Relaxed structures: SnSi4C5

Biaxial strain was applied to SnSi4C5 in the (001) plane. Positive strain is tensile. Indices refer to the conventional cell of the ordered crystal (I-4m2). The atoms and the rest of the lattice relaxed, so that the only stress is the imposed one.

SnSi4C5 (I-4m2), -1.5% biaxial strain in the (001) plane, relaxed in PBE (VASP):
{"group": "I-4m2", "cell": {"a": 3.14, "c": 22.939}, "sites": [["C", "2a", 0, 0, 0], ["C", "4e", 0, 0, 0.1875], ["C", "4e", 0, 0, 0.4054], ["Si", "4f", 0, 0.5, 0.142], ["Si", "4f", 0, 0.5, 0.5473], ["Sn", "2d", 0, 0.5, 0.75]]}

SnSi4C5 (I-4m2), -0.75% biaxial strain in the (001) plane, relaxed in PBE (VASP):
{"group": "I-4m2", "cell": {"a": 3.164, "c": 22.82}, "sites": [["C", "2a", 0, 0, 0], ["C", "4e", 0, 0, 0.1874], ["C", "4e", 0, 0, 0.4054], ["Si", "4f", 0, 0.5, 0.142], ["Si", "4f", 0, 0.5, 0.5473], ["Sn", "2d", 0, 0.5, 0.75]]}

SnSi4C5 (I-4m2), +0.75% biaxial strain in the (001) plane, relaxed in PBE (VASP):
{"group": "I-4m2", "cell": {"a": 3.212, "c": 22.576}, "sites": [["C", "2a", 0, 0, 0], ["C", "4e", 0, 0, 0.1874], ["C", "4e", 0, 0, 0.4055], ["Si", "4f", 0, 0.5, 0.1419], ["Si", "4f", 0, 0.5, 0.5473], ["Sn", "2d", 0, 0.5, 0.75]]}

SnSi4C5 (I-4m2), +1.5% biaxial strain in the (001) plane, relaxed in PBE (VASP):
{"group": "I-4m2", "cell": {"a": 3.235, "c": 22.451}, "sites": [["C", "2a", 0, 0, 0], ["C", "4e", 0, 0, 0.1873], ["C", "4e", 0, 0, 0.4055], ["Si", "4f", 0, 0.5, 0.1418], ["Si", "4f", 0, 0.5, 0.5472], ["Sn", "2d", 0, 0.5, 0.75]]}

SnSi4C5 (I-4m2), +1.5% biaxial strain in the (001) plane, other dimensions held, relaxed in PBE (VASP):
{"group": "I-4m2", "cell": {"a": 3.235, "c": 22.699}, "sites": [["C", "2a", 0, 0, 0], ["C", "4e", 0, 0, 0.1874], ["C", "4e", 0, 0, 0.4054], ["Si", "4f", 0, 0.5, 0.1419], ["Si", "4f", 0, 0.5, 0.5473], ["Sn", "2d", 0, 0.5, 0.75]]}
